Relaxed structures: Hf2TiSnS8

Sheets with different numbers of layers were taken from layered Hf2TiSnS8, stacked as in the bulk. Each sheet stands free in vacuum, and its atoms and in-plane lattice relaxed.

A sheet of Hf2TiSnS8 (P2/m), 1 layer, relaxed in PBE+D3(BJ) (VASP):
12
Lattice="3.5722 0 0 0 12.3946 0 0 0 16.0727" pbc="T T F"
S 1.786 1.061 6.4
S 0 4.306 6.64
S 0 10.181 6.558
S 1.786 7.302 6.748
Hf 0 12.344 7.786
Sn 1.786 3.152 8.036
Ti 1.786 9.349 8.036
Hf 0 6.354 8.287
S 1.786 11.396 9.324
S 0 1.998 9.433
S 0 8.517 9.514
S 1.786 5.243 9.673

A sheet of Hf2TiSnS8 (P2/m), 2 layers, relaxed in PBE+D3(BJ) (VASP):
24
Lattice="3.5683 0 0 0 12.3915 0 0 0 21.8126" pbc="T T F"
S 1.784 1.031 6.437
S 0 4.269 6.579
S 0 10.21 6.572
S 1.784 7.339 6.669
Hf 0 12.338 7.849
Sn 1.784 3.148 8.009
Ti 1.784 9.353 8.045
Hf 0 6.354 8.167
S 0 2.028 9.443
S 1.784 11.369 9.375
S 0 8.476 9.474
S 1.784 5.259 9.575
S 1.784 7.344 12.238
S 0 4.127 12.339
S 1.784 1.234 12.437
S 0 10.576 12.37
Hf 0 6.25 13.645
Ti 1.784 3.251 13.767
Sn 1.784 9.456 13.803
Hf 0 0.266 13.964
S 1.784 5.264 15.144
S 0 2.394 15.241
S 0 8.335 15.234
S 1.784 11.573 15.376
